Mg2ZnCdSn2O8 (Imm2)

Mg2ZnCdSn2O8 was built from MgZnPtO4 (Imma) by replacing 50% of the Zn by Cd in an ordered pattern, then replacing Pt by Sn.

Method
Structure relaxed by HSE06 in our DFT code. Relaxed separately: r2SCAN (our DFT code), the machine-learned potential SevenNet-l3i5 and r2SCAN+D3(BJ)-ATM (our DFT code).

Computing times, on virtual CPUs of a shared AMD EPYC server
Method | k-points | One run
HSE06 (our DFT code) | 3×3×3 | 88 s on 1 CPU
r2SCAN (our DFT code) | 6×6×6 | 2.4 min on 1 CPU
r2SCAN+D3(BJ)-ATM (our DFT code) | 6×6×6 | 74 s on 1 CPU
TASK (VASP) | 6×6×6 | not given
PBE0 (our DFT code) | 3×3×3 | 1.8 min on 1 CPU
HSE06+BSE (VASP) | 5×5×5 | not given
SevenNet-l3i5 | n/a | under 1 s on 1 CPU
One run is the wall time to compute the 14-atom cell from scratch, at fixed geometry with those k-points, plus any analysis of its bands, orbitals and charges, which differs between methods. Semilocal runs correct the energies, forces and stresses of HSE06 (our DFT code) and PBE0 (our DFT code) for a coarse k-mesh, and a single run's time leaves them out. The time of a method with +BSE in its name includes its semilocal bands and screening, but not the run whose gap it borrows.

The HSE06 k-mesh is coarse, which can put its gap about 0.05 eV off.

Structure
Orthorhombic, Imm2 (No. 44), with a = 6.133 Å, b = 6.300 Å, c = 8.763 Å
O 4d (0, 0.268, 0.233), 4d (0, 0.217, 0.772), 4c (0.271, 0, 0.503), 4c (0.222, 0, 0.991)
Mg 4c (0.249, 0, 0.751)
Cd 2b (1/2, 0, 0.141)
Zn 2a (0, 0, 0.359)
Sn 4d (0, 0.250, 0.000)

Mg has 6 O at 2.06 to 2.18 Å; Zn has 4 O at 2.02 to 2.08 Å; Cd has 4 O at 2.12 to 2.16 Å.

Stability
At 0 K, HSE06 finds no imaginary vibration at the zone centre.

Properties
Property | HSE06 | r2SCAN | SevenNet-l3i5 | r2SCAN+D3(BJ)-ATM
Band gap (eV) | 3.48 | 2.42 | n/a | 2.45
Formation energy (eV/atom) | −1.913 | −2.071 | −1.857 | −2.103
Volume per atom (Å³) | 12.09 | 12.09 | 12.61 | 12.00
Bulk modulus (GPa) | n/a | n/a | 129 | n/a
Harmonic-mean electron mass (m_e) | n/a | 0.268 | n/a | 0.270
Shear modulus (GPa) | n/a | n/a | 53 | n/a
Debye temperature from elasticity (K) | n/a | n/a | 442 | n/a
Highest TO phonon at Γ (cm⁻¹) | 699 | 692 | 646 | n/a

In HSE06 the gap is nearly direct. Excitons were added by the Bethe-Salpeter equation (HSE06+BSE, in VASP), on r2SCAN bands moved rigidly to the gap of HSE06. The equation's k-mesh and limited bands can put its refractive index 5% off, or 10% near the absorption edge. HSE06's gap is often 1 to 3 eV too narrow in a wide-gap crystal, and about 1 eV in a thin film, which puts the excitons too low by as much, and an index up to 15% too high. In HSE06+BSE, the mean refractive index at 589 nm is 2.03.